Hf2Pt5NiSi8 (Pm)

The starting structure is that of PtSi (Pnma), with 1/8 of the Pt replaced by Ni and 1/4 of the Pt replaced by Hf in one ordered arrangement.

Method
r2SCAN: meta-GGA DFT (VASP), gave the structure
PBEsol: plane-wave DFT (VASP), relaxed for itself
SevenNet-l3i5: machine-learned potential, relaxed for itself
LDA: plane-wave DFT (GPAW), at the r2SCAN geometry

Computing times, on virtual CPUs of a shared Intel Xeon server
Method | k-points | One run
r2SCAN (VASP) | 5×4×5 | not given
PBEsol (VASP) | 5×4×5 | not given
LDA (GPAW) | 5×4×5 | 4.2 min on 8 CPUs
revTPSS (VASP) | 5×4×5 | not given
SevenNet-l3i5 | n/a | 1 s on 1 CPU
One run is the wall time to compute the 16-atom cell from scratch, at fixed geometry with those k-points, plus any analysis of its bands, orbitals and charges, which differs between methods.

The properties listed below are for a state with no moment on Ni. The density of states is a broadened average over interpolated bands, and can be 20% or more from the value at the Fermi level itself.

Structure
The crystal is monoclinic (Pm). Its primitive cell in POSCAR format:
Hf2Pt5NiSi8
1.0
5.599 0 -0.0169
0 7.2188 0
-0.0173 0 6.2499
Si Ni Hf Pt
8 1 2 5
Direct
0.6807 0 0.0829
0.3066 0.2468 0.9416
0.1611 0 0.4192
0.8517 0.2414 0.5759
0.6743 0.5 0.0858
0.3066 0.7532 0.9416
0.1666 0.5 0.3997
0.8517 0.7586 0.5759
0.0024 0 0.7841
0.5114 0 0.69
0.511 0.5 0.6879
0.499 0.2524 0.3189
0.9879 0.2454 0.1967
0.499 0.7476 0.3189
0.0021 0.5 0.784
0.9879 0.7546 0.1967

Properties
Method | Formation energy (eV/atom) | Volume per atom (Å³) | Bulk modulus (GPa) | Density of states within 0.4 eV of E_F (states/eV per atom)
r2SCAN | −0.512 | 15.79 | n/a | 0.44
PBEsol | −0.565 | 15.51 | n/a | 0.48
SevenNet-l3i5 | −0.605 | 15.84 | 159 | n/a
LDA | n/a | n/a | n/a | 0.49

It has no band gap in r2SCAN.

Stability
At 0 K, SevenNet-l3i5 finds a vibration that is very soft or unstable.